Relaxed structures: Nb4AlC2P

One point defect at a time was put into Nb4AlC2P: C-on-P antisite; Al-on-Nb antisite (site 1 of 2). The perfect cell has 32 atoms. Its lattice was held, and the atoms relaxed.

Nb4AlC2P (P-6m2), relaxed in r2SCAN+SOC (our DFT code):
{"group": "P-6m2", "cell": {"a": 3.211, "c": 12.69}, "sites": [["Al", "1a", 0, 0, 0], ["C", "2i", "2/3", "1/3", 0.2644], ["Nb", "2g", 0, 0, 0.3617], ["Nb", "2h", "1/3", "2/3", 0.1735], ["P", "1d", "1/3", "2/3", 0.5]]}

A neutral C-on-P antisite in Nb4AlC2P (P-6m2), 32-atom cell, relaxed in r2SCAN (our DFT code):
{"group": "P-6m2", "cell": {"a": 6.421, "c": 12.695}, "sites": [["Al", "1c", "1/3", "2/3", 0], ["Al", "3j", 0.3406, 0.1703, 0], ["C", "1b", 0, 0, 0.5], ["C", "2i", "2/3", "1/3", 0.2723], ["C", "6n", 0.1653, 0.3306, 0.2678], ["Nb", "2g", 0, 0, 0.1755], ["Nb", "2h", "1/3", "2/3", 0.3638], ["Nb", "6n", 0.319, 0.1595, 0.3696], ["Nb", "6n", 0.5012, 0.0025, 0.1787], ["P", "3k", 0.0026, 0.5013, 0.5]]}

A neutral C-on-P antisite in Nb4AlC2P (P-6m2), 32-atom cell, relaxed in PBEsol (VASP):
{"group": "P-6m2", "cell": {"a": 6.357, "c": 12.668}, "sites": [["Al", "1c", "1/3", "2/3", 0], ["Al", "3j", 0.3392, 0.1696, 0], ["C", "1b", 0, 0, 0.5], ["C", "2i", "2/3", "1/3", 0.2726], ["C", "6n", 0.1653, 0.3307, 0.2679], ["Nb", "2g", 0, 0, 0.176], ["Nb", "2h", "1/3", "2/3", 0.3635], ["Nb", "6n", 0.3198, 0.1599, 0.3695], ["Nb", "6n", 0.5013, 0.0026, 0.1789], ["P", "3k", 0.0029, 0.5014, 0.5]]}

A neutral C-on-P antisite in Nb4AlC2P (P-6m2), 32-atom cell, relaxed in r2SCAN+SOC (our DFT code):
{"group": "P-6m2", "cell": {"a": 6.423, "c": 12.69}, "sites": [["Al", "1c", "1/3", "2/3", 0], ["Al", "3j", 0.3406, 0.1703, 0], ["C", "1b", 0, 0, 0.5], ["C", "2i", "2/3", "1/3", 0.2723], ["C", "6n", 0.1653, 0.3306, 0.2679], ["Nb", "2g", 0, 0, 0.1755], ["Nb", "2h", "1/3", "2/3", 0.3638], ["Nb", "6n", 0.319, 0.1595, 0.3696], ["Nb", "6n", 0.5012, 0.0025, 0.1787], ["P", "3k", 0.0026, 0.5013, 0.5]]}

A neutral Al-on-Nb antisite (site 1 of 2) in Nb4AlC2P (P-6m2), 32-atom cell, relaxed in r2SCAN (our DFT code):
{"group": "P3m1", "cell": {"a": 6.421, "c": 12.695}, "sites": [["Al", "1b", "1/3", "2/3", 0.3562], ["Al", "1b", "1/3", "2/3", 0.9999], ["Al", "3d", 0.3281, 0.1641, 0.0007], ["C", "1c", "2/3", "1/3", 0.2655], ["C", "1c", "2/3", "1/3", 0.7347], ["C", "3d", 0.1668, 0.3336, 0.7352], ["C", "3d", 0.1722, 0.3445, 0.2688], ["Nb", "1a", 0, 0, 0.1752], ["Nb", "1a", 0, 0, 0.8243], ["Nb", "1b", "1/3", "2/3", 0.6379], ["Nb", "3d", 0.0007, 0.5003, 0.1745], ["Nb", "3d", 0.3317, 0.1659, 0.3614], ["Nb", "3d", 0.334, 0.167, 0.6359], ["Nb", "3d", 0.5001, 0.0002, 0.8261], ["P", "1a", 0, 0, 0.4987], ["P", "3d", 0.0054, 0.5027, 0.5]]}

A neutral Al-on-Nb antisite (site 1 of 2) in Nb4AlC2P (P-6m2), 32-atom cell, relaxed in PBEsol (VASP):
{"group": "P3m1", "cell": {"a": 6.357, "c": 12.668}, "sites": [["Al", "1b", "1/3", "2/3", 0.3554], ["Al", "1b", "1/3", "2/3", 0.9998], ["Al", "3d", 0.3294, 0.1647, 0.0006], ["C", "1c", "2/3", "1/3", 0.2654], ["C", "1c", "2/3", "1/3", 0.7346], ["C", "3d", 0.1666, 0.3333, 0.7353], ["C", "3d", 0.1713, 0.3425, 0.2682], ["Nb", "1a", 0, 0, 0.175], ["Nb", "1a", 0, 0, 0.8246], ["Nb", "1b", "1/3", "2/3", 0.6389], ["Nb", "3d", 0.0005, 0.5002, 0.1745], ["Nb", "3d", 0.3321, 0.166, 0.3614], ["Nb", "3d", 0.3341, 0.167, 0.6363], ["Nb", "3d", 0.5002, 0.0004, 0.8261], ["P", "1a", 0, 0, 0.4989], ["P", "3d", 0.0064, 0.5032, 0.5001]]}

A neutral Al-on-Nb antisite (site 1 of 2) in Nb4AlC2P (P-6m2), 32-atom cell, relaxed in r2SCAN+SOC (our DFT code):
{"group": "P3m1", "cell": {"a": 6.423, "c": 12.69}, "sites": [["Al", "1b", "1/3", "2/3", 0.3562], ["Al", "1b", "1/3", "2/3", 0.9999], ["Al", "3d", 0.3281, 0.164, 0.0007], ["C", "1c", "2/3", "1/3", 0.2655], ["C", "1c", "2/3", "1/3", 0.7347], ["C", "3d", 0.1668, 0.3336, 0.7352], ["C", "3d", 0.1723, 0.3445, 0.2688], ["Nb", "1a", 0, 0, 0.1752], ["Nb", "1a", 0, 0, 0.8243], ["Nb", "1b", "1/3", "2/3", 0.6379], ["Nb", "3d", 0.0007, 0.5004, 0.1745], ["Nb", "3d", 0.3317, 0.1659, 0.3613], ["Nb", "3d", 0.334, 0.167, 0.6359], ["Nb", "3d", 0.5001, 0.0002, 0.8261], ["P", "1a", 0, 0, 0.4987], ["P", "3d", 0.0054, 0.5027, 0.5]]}
